Relaxed structures: HfNiGe2

Biaxial strain was applied to HfNiGe2 in the (100) plane. Positive strain is tensile. Indices refer to the conventional cell of the ordered crystal (Pmn21). The atoms and the rest of the lattice relaxed, so that the only stress is the imposed one.

HfNiGe2 (Pmn21), -3% biaxial strain in the (100) plane, relaxed in r2SCAN (VASP):
{"group": "Pmn2_1", "cell": {"a": 3.968, "b": 5.887, "c": 5.275}, "sites": [["Ge", "2a", 0, 0.4108, 0.1372], ["Ge", "2a", 0, 0.8277, 0.3398], ["Hf", "2a", 0, 0.8598, 0.8442], ["Ni", "2a", 0, 0.3589, 0.6788]]}

HfNiGe2 (Pmn21), -3% biaxial strain in the (100) plane, relaxed in PBEsol (VASP):
{"group": "Pmn2_1", "cell": {"a": 3.978, "b": 5.789, "c": 5.234}, "sites": [["Ge", "2a", 0, 0.396, 0.1379], ["Ge", "2a", 0, 0.8148, 0.346], ["Hf", "2a", 0, 0.8719, 0.8508], ["Ni", "2a", 0, 0.3673, 0.6652]]}

HfNiGe2 (Pmn21), -1.5% biaxial strain in the (100) plane, relaxed in r2SCAN (VASP):
{"group": "Pmn2_1", "cell": {"a": 3.923, "b": 5.978, "c": 5.357}, "sites": [["Ge", "2a", 0, 0.4173, 0.1354], ["Ge", "2a", 0, 0.8332, 0.3373], ["Hf", "2a", 0, 0.8537, 0.8418], ["Ni", "2a", 0, 0.3537, 0.6856]]}

HfNiGe2 (Pmn21), -1.5% biaxial strain in the (100) plane, relaxed in PBEsol (VASP):
{"group": "Pmn2_1", "cell": {"a": 3.928, "b": 5.878, "c": 5.315}, "sites": [["Ge", "2a", 0, 0.4078, 0.1341], ["Ge", "2a", 0, 0.8254, 0.3438], ["Hf", "2a", 0, 0.8605, 0.8481], ["Ni", "2a", 0, 0.3568, 0.674]]}

HfNiGe2 (Pmn21), +1.5% biaxial strain in the (100) plane, relaxed in r2SCAN (VASP):
{"group": "Pmn2_1", "cell": {"a": 3.841, "b": 6.16, "c": 5.52}, "sites": [["Ge", "2a", 0, 0.4252, 0.1331], ["Ge", "2a", 0, 0.8401, 0.3328], ["Hf", "2a", 0, 0.8461, 0.8382], ["Ni", "2a", 0, 0.3493, 0.6959]]}

HfNiGe2 (Pmn21), +1.5% biaxial strain in the (100) plane, relaxed in PBEsol (VASP):
{"group": "Pmn2_1", "cell": {"a": 3.838, "b": 6.057, "c": 5.477}, "sites": [["Ge", "2a", 0, 0.417, 0.1288], ["Ge", "2a", 0, 0.8335, 0.3416], ["Hf", "2a", 0, 0.8501, 0.8462], ["Ni", "2a", 0, 0.3493, 0.6834]]}

HfNiGe2 (Pmn21), +3% biaxial strain in the (100) plane, relaxed in r2SCAN (VASP):
{"group": "Pmn2_1", "cell": {"a": 3.804, "b": 6.251, "c": 5.602}, "sites": [["Ge", "2a", 0, 0.4287, 0.1318], ["Ge", "2a", 0, 0.8438, 0.3305], ["Hf", "2a", 0, 0.8426, 0.8365], ["Ni", "2a", 0, 0.3477, 0.7012]]}

HfNiGe2 (Pmn21), +3% biaxial strain in the (100) plane, relaxed in PBEsol (VASP):
{"group": "Pmn2_1", "cell": {"a": 3.794, "b": 6.147, "c": 5.558}, "sites": [["Ge", "2a", 0, 0.4197, 0.1259], ["Ge", "2a", 0, 0.8362, 0.3414], ["Hf", "2a", 0, 0.8463, 0.8463], ["Ni", "2a", 0, 0.347, 0.6864]]}

HfNiGe2 (Pmn21), +3% biaxial strain in the (100) plane, other dimensions held, relaxed in r2SCAN (VASP):
{"group": "Pmn2_1", "cell": {"a": 3.881, "b": 6.251, "c": 5.602}, "sites": [["Ge", "2a", 0, 0.4336, 0.1386], ["Ge", "2a", 0, 0.847, 0.3231], ["Hf", "2a", 0, 0.8425, 0.8294], ["Ni", "2a", 0, 0.3479, 0.7089]]}

HfNiGe2 (Pmn21), +3% biaxial strain in the (100) plane, other dimensions held, relaxed in PBEsol (VASP):
{"group": "Pmn2_1", "cell": {"a": 3.883, "b": 6.147, "c": 5.558}, "sites": [["Ge", "2a", 0, 0.4228, 0.1303], ["Ge", "2a", 0, 0.8385, 0.3369], ["Hf", "2a", 0, 0.846, 0.8421], ["Ni", "2a", 0, 0.3468, 0.6906]]}
